BiSi2VO8 (I-4m2)

This crystal was modelled from BiSi2NbO8 (I-4m2; itself made from HfSiO4 by substitution) by replacing Nb by V.

Method
VASP relaxed the cell in PBEsol, with PBE PAW potentials (O, Si, V_sv, Bi_d), a 520 eV cutoff, Gaussian smearing of 0.1 eV. A copy was also relaxed with the machine-learned potential PET-OMat-S.

Computing times, on virtual CPUs of a shared server
Method | k-points | One run
PBEsol (VASP) | 7×7×7 | 4.3 min on 2 CPUs
TPSS (VASP) | 7×7×7 | 3.1 min on 6 CPUs
PET-OMat-S | n/a | under 1 s on 1 CPU
One run is the wall time to compute the 12-atom cell from scratch, at fixed geometry with those k-points, plus any analysis of its bands, orbitals and charges, which differs between methods.

The density of states is a broadened average over interpolated bands, and can be 20% or more from the value at the Fermi level itself. The orbitals' densities at the program's own Fermi level add up to more than the PBEsol density of states. Two such values in three are over 10% too low, and some by half. PBEsol often misses the gap of magnetic compounds like this one. Bulk BiSi2VO8 was computed with parallel spins. At its relaxed geometry under PBEsol, one antiparallel start ends about 20 meV per magnetic atom higher, and no other order was tried.

Structure
The crystal is tetragonal (I-4m2). Its primitive cell in extended XYZ format, in Å:
12
Lattice="3.3213 3.3213 2.9829 -3.3213 -3.3213 2.9829 3.3213 -3.3213 -2.9829" pbc="T T T"
O 0 -1.122 1.795
O 4.631 0 0.484
O 2.012 0 0.484
O 3.321 -2.2 -1.188
O 2.2 -3.321 1.188
O 3.321 1.31 2.498
O 3.321 -1.31 2.498
O 1.122 0 4.171
Si 3.321 0 1.491
Si 0 0 2.983
V 0 0 0
Bi 0 -3.321 1.491

Properties
Property | PBEsol | PET-OMat-S
Formation energy (eV/atom) | −2.103 | n/a
Spin moment per atom (μB) | 0.05 | n/a
Volume per atom (Å³) | 10.97 | 11.37
Bulk modulus (GPa) | n/a | 156
Density of states within 0.4 eV of E_F (states/eV per atom) | 0.23 | n/a

It has no band gap in PBEsol, and the states at the Fermi level are mainly V d and O p.

Stability
At 0 K, PET-OMat-S finds no imaginary vibration at the zone centre.